Crystal record: OsRhPtNi (Pmmm)

OsRhPtNi was modelled from FeRhPtNi (Pmmm) by replacing Fe by Os.

GPAW relaxed the cell in PBEsol, with GPAW's PBE PAW data sets, plane waves to 650 eV, Gaussian smearing of 0.1 eV. A copy was also relaxed with the machine-learned potential SevenNet-0.

Computing times, on virtual CPUs of a shared Intel Xeon server
Method | k-points | One run
PBEsol (GPAW) | 10×9×9 | 1.7 min on 4 CPUs
OFR2 (VASP) | 10×9×9 | not given
r2SCAN (VASP) | 10×9×9 | not given
RPA@PBEsol (VASP) | n/a | not given
SevenNet-0 | n/a | under 1 s on 1 CPU
PBEsol+DMFT (w2dynamics) | 12×12×12 | not given
One run is the wall time to compute the 4-atom cell from scratch, at fixed geometry with those k-points, plus any analysis of its bands, orbitals and charges, which differs between methods. The RPA's time for a cell covers about twenty starts of its program, on the primitive cell and several k-meshes, which count as one run. DMFT's k-points and times are for primitive cells, which can have fewer atoms, and one run covers its bands and all the iterations of its loop.

The properties listed below are for a state with no moment on Ni. The Fermi velocity is from interpolated bands, which at times puts it 10 to 20% too low. The density of states is a broadened average over interpolated bands, and can be 20% or more from the value at the Fermi level itself.

data_OsRhPtNi
_symmetry_space_group_name_H-M 'Pmmm'
_symmetry_Int_Tables_number 47
_cell_length_a 3.735
_cell_length_b 3.764
_cell_length_c 3.788
_cell_angle_alpha 90
_cell_angle_beta 90
_cell_angle_gamma 90
loop_
_atom_site_label
_atom_site_fract_x
_atom_site_fract_y
_atom_site_fract_z
Os1 0 0 0
Ni1 0.5 0 0.5
Rh1 0.5 0.5 0
Pt1 0 0.5 0.5

Property | PBEsol | SevenNet-0
Formation energy (eV/atom) | 0.165 | 0.085
Volume per atom (Å³) | 13.32 | 13.88
Bulk modulus (GPa) | n/a | 270
Density of states at E_F (states/eV per atom) | 1.44 | n/a
Mean Fermi velocity (10⁵ m/s) | 3.2 | n/a

It has no band gap in PBEsol, and the states at the Fermi level are mainly Os d, Ni d and Rh d. Dynamical mean-field theory (PBEsol+DMFT in w2dynamics; U = 8.5 eV and J = 0.93 eV on Ni d; U = 4.5 eV and J = 0.67 eV on Rh d) describes the paramagnet at 600 K. Such results depend on U and J. The paramagnet is a Fermi liquid. It has a mass enhancement of 1.2 and no large unscreened d moment.

At 0 K, SevenNet-0 finds a vibration that is very soft or unstable. In PBEsol it is unstable against its elements. The RPA's numerical error is about 5 meV per atom in a crystal with a clear gap and 15 in one without (40 in a magnetic metal), or at times three times that, so it doesn't resolve smaller differences. Its formation energies count from magnetic elements whose own energies can be 0.1 to 0.2 eV per atom off. In RPA@PBEsol (VASP), at the PBEsol geometry and so with some strain energy, this crystal's formation energy from the elements is 0.175 eV/atom.